Relaxed structures: Mg3In

In Mg3In, one In atom in 12 was replaced by Ge, Sn or Pb. All runs used one cell of 48 atoms, in which the atoms and the lattice relaxed.

Mg3In (P63/mmc), relaxed in PBEsol:
{"group": "P6_3/mmc", "cell": {"a": 6.31, "c": 5.119}, "sites": [["In", "2c", "1/3", "2/3", 0.25], ["Mg", "6h", 0.1668, 0.3336, 0.75]]}

Mg3In (P63/mmc), relaxed in r2SCAN+rVV10:
{"group": "P6_3/mmc", "cell": {"a": 6.303, "c": 5.114}, "sites": [["In", "2c", "1/3", "2/3", 0.25], ["Mg", "6h", 0.1665, 0.3329, 0.75]]}

Mg3In (P63/mmc), relaxed in HSE06:
{"group": "P6_3/mmc", "cell": {"a": 6.353, "c": 5.155}, "sites": [["In", "2c", "1/3", "2/3", 0.25], ["Mg", "6h", 0.1665, 0.3331, 0.75]]}

Mg3In (P63/mmc), relaxed in HSE12s:
{"group": "P6_3/mmc", "cell": {"a": 6.363, "c": 5.155}, "sites": [["In", "2d", "1/3", "2/3", 0.75], ["Mg", "6h", 0.1666, 0.3332, 0.25]]}

Ge substituting for In in Mg3In (P63/mmc), 1 in 12, relaxed in r2SCAN:
{"group": "P-62m", "cell": {"a": 10.859, "c": 10.342}, "sites": [["Ge", "1b", 0, 0, 0.5], ["In", "1a", 0, 0, 0], ["In", "2c", "1/3", "2/3", 0], ["In", "2d", "1/3", "2/3", 0.5], ["In", "6i", 0, 0.3337, 0.2506], ["Mg", "3f", 0, 0.4995, 0], ["Mg", "3g", 0, 0.5013, 0.5], ["Mg", "6i", 0, 0.8356, 0.2532], ["Mg", "6j", 0.1657, 0.8333, 0], ["Mg", "6k", 0.1637, 0.3286, 0.5], ["Mg", "12l", 0.1664, 0.6678, 0.2508]]}

Ge substituting for In in Mg3In (P63/mmc), 1 in 12, relaxed in PBEsol:
{"group": "P-62m", "cell": {"a": 10.812, "c": 10.376}, "sites": [["Ge", "1b", 0, 0, 0.5], ["In", "1a", 0, 0, 0], ["In", "2c", "1/3", "2/3", 0], ["In", "2d", "1/3", "2/3", 0.5], ["In", "6i", 0, 0.3339, 0.2505], ["Mg", "3f", 0, 0.4994, 0], ["Mg", "3g", 0, 0.5009, 0.5], ["Mg", "6i", 0, 0.836, 0.2532], ["Mg", "6j", 0.166, 0.8337, 0], ["Mg", "6k", 0.1634, 0.3284, 0.5], ["Mg", "12l", 0.1667, 0.6678, 0.2508]]}

Ge substituting for In in Mg3In (P63/mmc), 1 in 12, relaxed in r2SCAN+rVV10:
{"group": "P-62m", "cell": {"a": 10.836, "c": 10.296}, "sites": [["Ge", "1a", 0, 0, 0], ["In", "1b", 0, 0, 0.5], ["In", "2c", "1/3", "2/3", 0], ["In", "2d", "1/3", "2/3", 0.5], ["In", "6i", 0, 0.6663, 0.2494], ["Mg", "3f", 0, 0.4987, 0], ["Mg", "3g", 0, 0.5005, 0.5], ["Mg", "6i", 0, 0.1644, 0.2468], ["Mg", "6j", 0.1638, 0.8351, 0], ["Mg", "6k", 0.1657, 0.3324, 0.5], ["Mg", "12l", 0.1665, 0.4987, 0.2492]]}

Ge substituting for In in Mg3In (P63/mmc), 1 in 12, relaxed in HSE06:
{"group": "P-62m", "cell": {"a": 10.867, "c": 10.489}, "sites": [["Ge", "1b", 0, 0, 0.5], ["In", "1a", 0, 0, 0], ["In", "2c", "1/3", "2/3", 0], ["In", "2d", "1/3", "2/3", 0.5], ["In", "6i", 0, 0.3339, 0.2506], ["Mg", "3f", 0, 0.4994, 0], ["Mg", "3g", 0, 0.5014, 0.5], ["Mg", "6i", 0, 0.8361, 0.2533], ["Mg", "6j", 0.1658, 0.8337, 0], ["Mg", "6k", 0.1632, 0.328, 0.5], ["Mg", "12l", 0.1665, 0.6679, 0.2509]]}

Ge substituting for In in Mg3In (P63/mmc), 1 in 12, relaxed in HSE12s:
{"group": "P-62m", "cell": {"a": 10.883, "c": 10.484}, "sites": [["Ge", "1b", 0, 0, 0.5], ["In", "1a", 0, 0, 0], ["In", "2c", "1/3", "2/3", 0], ["In", "2d", "1/3", "2/3", 0.5], ["In", "6i", 0, 0.3339, 0.2506], ["Mg", "3f", 0, 0.4994, 0], ["Mg", "3g", 0, 0.5014, 0.5], ["Mg", "6i", 0, 0.8362, 0.2534], ["Mg", "6j", 0.1658, 0.8336, 0], ["Mg", "6k", 0.1632, 0.3279, 0.5], ["Mg", "12l", 0.1665, 0.6679, 0.2509]]}

Sn substituting for In in Mg3In (P63/mmc), 1 in 12, relaxed in r2SCAN:
{"group": "P-62m", "cell": {"a": 10.882, "c": 10.396}, "sites": [["In", "1b", 0, 0, 0.5], ["In", "2c", "1/3", "2/3", 0], ["In", "2d", "1/3", "2/3", 0.5], ["In", "6i", 0, 0.6665, 0.2497], ["Mg", "3f", 0, 0.4991, 0], ["Mg", "3g", 0, 0.5001, 0.5], ["Mg", "6i", 0, 0.167, 0.2509], ["Mg", "6j", 0.1667, 0.8328, 0], ["Mg", "6k", 0.1667, 0.3335, 0.5], ["Mg", "12l", 0.1663, 0.4997, 0.2498], ["Sn", "1a", 0, 0, 0]]}

Sn substituting for In in Mg3In (P63/mmc), 1 in 12, relaxed in PBEsol:
{"group": "P-62m", "cell": {"a": 10.839, "c": 10.42}, "sites": [["In", "1a", 0, 0, 0], ["In", "2c", "1/3", "2/3", 0], ["In", "2d", "1/3", "2/3", 0.5], ["In", "6i", 0, 0.3336, 0.2503], ["Mg", "3f", 0, 0.4997, 0], ["Mg", "3g", 0, 0.5006, 0.5], ["Mg", "6i", 0, 0.8334, 0.2491], ["Mg", "6j", 0.1664, 0.3334, 0], ["Mg", "6k", 0.1664, 0.3338, 0.5], ["Mg", "12l", 0.1666, 0.6667, 0.2501], ["Sn", "1b", 0, 0, 0.5]]}

Sn substituting for In in Mg3In (P63/mmc), 1 in 12, relaxed in r2SCAN+rVV10:
{"group": "P-62m", "cell": {"a": 10.857, "c": 10.351}, "sites": [["In", "1b", 0, 0, 0.5], ["In", "2c", "1/3", "2/3", 0], ["In", "2d", "1/3", "2/3", 0.5], ["In", "6i", 0, 0.6666, 0.2497], ["Mg", "3f", 0, 0.4991, 0], ["Mg", "3g", 0, 0.5001, 0.5], ["Mg", "6i", 0, 0.167, 0.2509], ["Mg", "6j", 0.1667, 0.8328, 0], ["Mg", "6k", 0.1667, 0.3335, 0.5], ["Mg", "12l", 0.1664, 0.4997, 0.2498], ["Sn", "1a", 0, 0, 0]]}

Sn substituting for In in Mg3In (P63/mmc), 1 in 12, relaxed in HSE06:
{"group": "P-62m", "cell": {"a": 10.893, "c": 10.535}, "sites": [["In", "1a", 0, 0, 0], ["In", "2c", "1/3", "2/3", 0], ["In", "2d", "1/3", "2/3", 0.5], ["In", "6i", 0, 0.3337, 0.2504], ["Mg", "3f", 0, 0.4998, 0], ["Mg", "3g", 0, 0.5011, 0.5], ["Mg", "6i", 0, 0.8335, 0.2492], ["Mg", "6j", 0.1666, 0.3332, 0], ["Mg", "6k", 0.1663, 0.3335, 0.5], ["Mg", "12l", 0.1664, 0.6668, 0.2502], ["Sn", "1b", 0, 0, 0.5]]}

Sn substituting for In in Mg3In (P63/mmc), 1 in 12, relaxed in HSE12s:
{"group": "P-62m", "cell": {"a": 10.908, "c": 10.531}, "sites": [["In", "1a", 0, 0, 0], ["In", "2c", "1/3", "2/3", 0], ["In", "2d", "1/3", "2/3", 0.5], ["In", "6i", 0, 0.3337, 0.2503], ["Mg", "3f", 0, 0.4998, 0], ["Mg", "3g", 0, 0.501, 0.5], ["Mg", "6i", 0, 0.8335, 0.2493], ["Mg", "6j", 0.1665, 0.3332, 0], ["Mg", "6k", 0.1662, 0.3334, 0.5], ["Mg", "12l", 0.1664, 0.6669, 0.2502], ["Sn", "1b", 0, 0, 0.5]]}

Pb substituting for In in Mg3In (P63/mmc), 1 in 12, relaxed in r2SCAN:
{"group": "P-62m", "cell": {"a": 10.895, "c": 10.412}, "sites": [["In", "1b", 0, 0, 0.5], ["In", "2c", "1/3", "2/3", 0], ["In", "2d", "1/3", "2/3", 0.5], ["In", "6i", 0, 0.6669, 0.2497], ["Mg", "3f", 0, 0.4995, 0], ["Mg", "3g", 0, 0.4999, 0.5], ["Mg", "6i", 0, 0.1684, 0.2529], ["Mg", "6j", 0.1681, 0.3365, 0], ["Mg", "6k", 0.1669, 0.8329, 0.5], ["Mg", "12l", 0.1663, 0.5002, 0.2501], ["Pb", "1a", 0, 0, 0]]}

Pb substituting for In in Mg3In (P63/mmc), 1 in 12, relaxed in PBEsol:
{"group": "P-62m", "cell": {"a": 10.851, "c": 10.439}, "sites": [["In", "1a", 0, 0, 0], ["In", "2c", "1/3", "2/3", 0], ["In", "2d", "1/3", "2/3", 0.5], ["In", "6i", 0, 0.3332, 0.2503], ["Mg", "3f", 0, 0.4998, 0], ["Mg", "3g", 0, 0.5003, 0.5], ["Mg", "6i", 0, 0.832, 0.247], ["Mg", "6j", 0.1665, 0.3339, 0], ["Mg", "6k", 0.1681, 0.3365, 0.5], ["Mg", "12l", 0.1666, 0.6661, 0.2499], ["Pb", "1b", 0, 0, 0.5]]}

Pb substituting for In in Mg3In (P63/mmc), 1 in 12, relaxed in r2SCAN+rVV10:
{"group": "P-62m", "cell": {"a": 10.87, "c": 10.367}, "sites": [["In", "1a", 0, 0, 0], ["In", "2c", "1/3", "2/3", 0], ["In", "2d", "1/3", "2/3", 0.5], ["In", "6i", 0, 0.333, 0.2504], ["Mg", "3f", 0, 0.5001, 0], ["Mg", "3g", 0, 0.5005, 0.5], ["Mg", "6i", 0, 0.8317, 0.2472], ["Mg", "6j", 0.1668, 0.334, 0], ["Mg", "6k", 0.1681, 0.8316, 0.5], ["Mg", "12l", 0.1663, 0.6661, 0.2499], ["Pb", "1b", 0, 0, 0.5]]}

Pb substituting for In in Mg3In (P63/mmc), 1 in 12, relaxed in HSE06:
{"group": "P-62m", "cell": {"a": 10.905, "c": 10.556}, "sites": [["In", "1a", 0, 0, 0], ["In", "2c", "1/3", "2/3", 0], ["In", "2d", "1/3", "2/3", 0.5], ["In", "6i", 0, 0.3333, 0.2503], ["Mg", "3f", 0, 0.5, 0], ["Mg", "3g", 0, 0.5007, 0.5], ["Mg", "6i", 0, 0.8321, 0.2471], ["Mg", "6j", 0.1666, 0.3338, 0], ["Mg", "6k", 0.168, 0.3362, 0.5], ["Mg", "12l", 0.1664, 0.6662, 0.2499], ["Pb", "1b", 0, 0, 0.5]]}

Pb substituting for In in Mg3In (P63/mmc), 1 in 12, relaxed in HSE12s:
{"group": "P-62m", "cell": {"a": 10.92, "c": 10.551}, "sites": [["In", "1a", 0, 0, 0], ["In", "2c", "1/3", "2/3", 0], ["In", "2d", "1/3", "2/3", 0.5], ["In", "6i", 0, 0.3333, 0.2503], ["Mg", "3f", 0, 0.4999, 0], ["Mg", "3g", 0, 0.5007, 0.5], ["Mg", "6i", 0, 0.8321, 0.2471], ["Mg", "6j", 0.1666, 0.3338, 0], ["Mg", "6k", 0.1679, 0.3361, 0.5], ["Mg", "12l", 0.1664, 0.6663, 0.2499], ["Pb", "1b", 0, 0, 0.5]]}
